Relaxed structures: NbCo2

In NbCo2, one Nb atom in 8 was replaced by Mo, Hf or W. All runs used one cell of 24 atoms, in which the atoms and the lattice relaxed.

Mo substituting for Nb in NbCo2 (Fd-3m), 1 in 8, relaxed in r2SCAN (VASP):
{"group": "P-43m", "cell": {"a": 6.658}, "sites": [["Co", "4e", 0.3758, 0.3758, 0.6242], ["Co", "12i", 0.1251, 0.1251, 0.6257], ["Mo", "1a", 0, 0, 0], ["Nb", "3c", 0, 0.5, 0.5], ["Nb", "4e", 0.2436, 0.2436, 0.2436]]}

Mo substituting for Nb in NbCo2 (Fd-3m), 1 in 8, relaxed in PBEsol (GPAW):
{"group": "P-43m", "cell": {"a": 6.639}, "sites": [["Co", "4e", 0.3756, 0.3756, 0.6244], ["Co", "12i", 0.1249, 0.1249, 0.6259], ["Mo", "1a", 0, 0, 0], ["Nb", "3c", 0, 0.5, 0.5], ["Nb", "4e", 0.2443, 0.2443, 0.2443]]}

Hf substituting for Nb in NbCo2 (Fd-3m), 1 in 8, spin-polarized, relaxed in r2SCAN (VASP) (doubtful: the cells may be in different spin or electronic states, so their differences needn't come from the stated change):
{"group": "P-43m", "cell": {"a": 6.785}, "sites": [["Co", "4e", 0.375, 0.375, 0.625], ["Co", "12i", 0.1249, 0.1249, 0.6252], ["Hf", "1a", 0, 0, 0], ["Nb", "3c", 0, 0.5, 0.5], ["Nb", "4e", 0.2562, 0.2562, 0.2562]]}

Hf substituting for Nb in NbCo2 (Fd-3m), 1 in 8, spin-polarized, relaxed in PBEsol (GPAW):
{"group": "P-43m", "cell": {"a": 6.67}, "sites": [["Co", "4e", 0.3747, 0.3747, 0.6253], ["Co", "12i", 0.1262, 0.1262, 0.6226], ["Hf", "1a", 0, 0, 0], ["Nb", "3c", 0, 0.5, 0.5], ["Nb", "4e", 0.254, 0.254, 0.254]]}

W substituting for Nb in NbCo2 (Fd-3m), 1 in 8, relaxed in r2SCAN (VASP):
{"group": "P-43m", "cell": {"a": 6.657}, "sites": [["Co", "4e", 0.3756, 0.3756, 0.6244], ["Co", "12i", 0.1245, 0.1245, 0.6269], ["Nb", "3c", 0, 0.5, 0.5], ["Nb", "4e", 0.2457, 0.2457, 0.2457], ["W", "1a", 0, 0, 0]]}

W substituting for Nb in NbCo2 (Fd-3m), 1 in 8, relaxed in PBEsol (GPAW):
{"group": "P-43m", "cell": {"a": 6.639}, "sites": [["Co", "4e", 0.3755, 0.3755, 0.6245], ["Co", "12i", 0.1244, 0.1244, 0.6268], ["Nb", "3c", 0, 0.5, 0.5], ["Nb", "4e", 0.2463, 0.2463, 0.2463], ["W", "1a", 0, 0, 0]]}
